Relaxed structures: NaCl

In strained NaCl, one Cl atom in 16 was replaced by S, Se or Te. All runs used one cell of 32 atoms, in which the atoms and the lattice normal to the strained plane relaxed.

NaCl (Immm), under +0.75% of biaxial strain in the (110) plane, relaxed in PBEsol (VASP):
{"group": "Immm", "cell": {"a": 3.926, "b": 3.997, "c": 5.653}, "sites": [["Cl", "2c", 0, 0, 0.5], ["Na", "2a", 0, 0, 0]]}

NaCl (Immm), under +0.75% of biaxial strain in the (110) plane, relaxed in LDA (CP2K):
{"group": "Immm", "cell": {"a": 3.809, "b": 3.997, "c": 5.653}, "sites": [["Cl", "2c", 0, 0, 0.5], ["Na", "2a", 0, 0, 0]]}

S substituting for Cl in NaCl (Immm), under +0.75% of biaxial strain in the (110) plane, 1 in 16, spin-polarized, relaxed in PBEsol (VASP):
{"group": "Fmmm", "cell": {"a": 11.305, "b": 15.861, "c": 15.988}, "sites": [["Cl", "4b", 0, 0, 0.5], ["Cl", "8c", 0, 0.25, 0.25], ["Cl", "8h", 0, 0.2453, 0.5], ["Cl", "8i", 0, 0, 0.2435], ["Cl", "32p", 0.2489, 0.1255, 0.3742], ["Na", "8d", 0.25, 0, 0.25], ["Na", "8e", 0.25, 0.25, 0], ["Na", "8f", 0.25, 0.25, 0.25], ["Na", "8g", 0.2498, 0, 0.5], ["Na", "16m", 0, 0.1234, 0.3736], ["Na", "16m", 0, 0.1313, 0.1234], ["S", "4a", 0, 0, 0]]}

Se substituting for Cl in NaCl (Immm), under +0.75% of biaxial strain in the (110) plane, 1 in 16, spin-polarized, relaxed in PBEsol (VASP):
{"group": "Fmmm", "cell": {"a": 11.305, "b": 15.96, "c": 15.988}, "sites": [["Cl", "4b", 0, 0, 0.5], ["Cl", "8c", 0, 0.25, 0.25], ["Cl", "8h", 0, 0.2441, 0.5], ["Cl", "8i", 0, 0, 0.2431], ["Cl", "32p", 0.248, 0.1259, 0.3738], ["Na", "8d", 0.25, 0, 0.25], ["Na", "8e", 0.25, 0.25, 0], ["Na", "8f", 0.25, 0.25, 0.25], ["Na", "8g", 0.2447, 0, 0.5], ["Na", "16m", 0, 0.1232, 0.3732], ["Na", "16m", 0, 0.1341, 0.125], ["Se", "4a", 0, 0, 0]]}

Te substituting for Cl in NaCl (Immm), under +0.75% of biaxial strain in the (110) plane, 1 in 16, spin-polarized, relaxed in PBEsol (VASP):
{"group": "Fmmm", "cell": {"a": 11.305, "b": 15.988, "c": 16.152}, "sites": [["Cl", "4b", 0, 0, 0.5], ["Cl", "8c", 0, 0.25, 0.25], ["Cl", "8h", 0, 0.2431, 0], ["Cl", "8i", 0, 0, 0.2577], ["Cl", "32p", 0.2465, 0.127, 0.3733], ["Na", "8d", 0.25, 0, 0.25], ["Na", "8e", 0.25, 0.25, 0], ["Na", "8f", 0.25, 0.25, 0.25], ["Na", "8g", 0.2365, 0, 0.5], ["Na", "16m", 0, 0.1274, 0.377], ["Na", "16m", 0, 0.1276, 0.1383], ["Te", "4a", 0, 0, 0]]}
